Monoclinic InGa2NAsP from first principles

InGa2NAsP was derived from InAl2NAs2 (P3m1; itself made from AlAs by substitution) by making a 1 + 1 superlattice of As and P (11-20) planes (on the ordered crystal's own axes), then replacing Al by Ga.

How was it computed?
We optimised the atoms and lattice with plane-wave r2SCAN in VASP, keeping the symmetry. For comparison we relaxed it with PBEsol (VASP) and the machine-learned potential SevenNet-0.

Computing times, on virtual CPUs of a shared Intel Xeon server
Method | k-points | One run
r2SCAN (VASP) | 7×4×3 | 6.7 min on 2 CPUs
PBEsol (VASP) | 7×4×3 | 3.3 min on 2 CPUs
r2SCAN+rVV10 (VASP) | 7×4×3 | 9.8 min on 2 CPUs
MS0 (VASP) | 7×4×3 | 20 min on 1 CPU
SevenNet-0 | n/a | under 1 s on 1 CPU
One run is the wall time to compute the 12-atom cell from scratch, at fixed geometry with those k-points, plus any analysis of its bands, orbitals and charges, which differs between methods.

The formation energy's elemental references include orthorhombic P. Optical values are for the mean permittivity over polarisations, from direct transitions, broadened by 0.1 eV or more, and lack excitons, local fields and phonons. They have a k-mesh of their own (10×6×4), which can leave them a few per cent off. In tests on transparent crystals, the index at 589 nm was typically 11% too high in PBEsol and 6% too high in r2SCAN. In tests on known crystals, the index and extinction at 193 nm were typically 0.1 off, and at times 0.6.

What does the calculation predict?
Property | r2SCAN | PBEsol | SevenNet-0
Formation energy (eV/atom) | −0.321 | −0.206 | −0.181
Volume per atom (Å³) | 19.41 | 19.27 | 20.18
Reflectance at 589 nm (%) | 28.7 | 32.7 | n/a
Refractive index at 589 nm | 3.27 | 3.60 | n/a
Extinction coefficient at 193 nm | 2.45 | 2.47 | n/a
Bulk modulus (GPa) | n/a | n/a | 72

It has no band gap in r2SCAN.

What is known of its stability?
At 0 K, SevenNet-0 finds no imaginary vibration in a supercell of 48 atoms.

Where are the atoms?
data_InGa2NAsP
_symmetry_space_group_name_H-M 'Pm'
_symmetry_Int_Tables_number 6
_cell_length_a 6.589
_cell_length_b 3.801
_cell_length_c 9.299
_cell_angle_alpha 90
_cell_angle_beta 90.03
_cell_angle_gamma 90
loop_
_atom_site_label
_atom_site_fract_x
_atom_site_fract_y
_atom_site_fract_z
N1 0.3331 0 0.5686
N2 0.8336 0.5 0.5692
Ga1 0.9927 0 0.0133
Ga2 0.5068 0.5 0.0015
Ga3 0.3283 0 0.3585
Ga4 0.8382 0.5 0.3596
P1 0.6687 0 0.9136
As1 0.1647 0.5 0.9162
P2 0.9988 0 0.2672
As2 0.5016 0.5 0.262
In1 0.6674 0 0.6359
In2 0.166 0.5 0.6345